SnPt4S4Se6 (P3m1)

SnPt4S4Se6 was modelled from TiPt4S4Se6 (P3m1; itself made from PtSe2 by substitution) by replacing Ti by Sn.

VASP relaxed the cell in r2SCAN+D3(BJ), with PBE PAW potentials (S, Se, Sn_d, Pt), a 450 eV cutoff, Gaussian smearing of 0.1 eV. That geometry also served for the hybrid HSE06+D3(BJ) (VASP) and MGGAC (VASP). A copy was also relaxed with rev-vdW-DF2 (VASP).

Computing times, on virtual CPUs of a shared Intel Xeon server
Method | k-points | One run
r2SCAN+D3(BJ) (VASP) | 11×11×1 | not given
r2SCAN+D3(BJ) (GPAW) | 11×11×1 | 3.3 min on 8 CPUs
rev-vdW-DF2 (VASP) | 11×11×1 | not given
SCAN (VASP) | 11×11×1 | not given
MGGAC (VASP) | 11×11×1 | not given
HSE06+D3(BJ) (VASP) | 10×10×1 | not given
One run is the wall time to compute the 15-atom cell from scratch, at fixed geometry with those k-points, plus any analysis of its bands, orbitals and charges, which differs between methods. HSE06+D3(BJ) (VASP) takes its exact exchange from every second k-point along each axis.

Spin-orbit coupling is left out of the properties listed below, though the crystal holds Pt. The formation energy's elemental references include the S8 molecule. MGGAC is a meta-GGA whose exchange comes from a model hole and depends on the kinetic energy density alone. The density of states is a broadened average over interpolated bands, and can be 20% or more from the value at the Fermi level itself.

The crystal is trigonal, P3m1 (No. 156), with a = 3.674 Å, c = 26.926 Å. Its sites are S 1b (1/3, 2/3, 0.4563), 1c (2/3, 1/3, 0.7446), 1c (2/3, 1/3, 0.9342), 1b (1/3, 2/3, 0.8308); Sn 1a (0, 0, 0.9885); Se 1c (2/3, 1/3, 0.1617), 1b (1/3, 2/3, 0.0488), 1c (2/3, 1/3, 0.3639), 1b (1/3, 2/3, 0.2604), 1c (2/3, 1/3, 0.5508), 1b (1/3, 2/3, 0.6490); Pt 1a (0, 0, 0.2113), 1a (0, 0, 0.4124), 1a (0, 0, 0.5999), 1a (0, 0, 0.7875).

Band gap (eV): r2SCAN+D3(BJ) gives 0.06, HSE06+D3(BJ) gives 0.20, rev-vdW-DF2 gives 0.00, MGGAC gives 0.33
Formation energy (eV/atom): r2SCAN+D3(BJ) gives −0.460, rev-vdW-DF2 gives −0.402
Volume per atom (Å³): r2SCAN+D3(BJ) gives 20.98, rev-vdW-DF2 gives 20.67
Density of states within 0.4 eV of E_F (states/eV per atom): rev-vdW-DF2 gives 0.22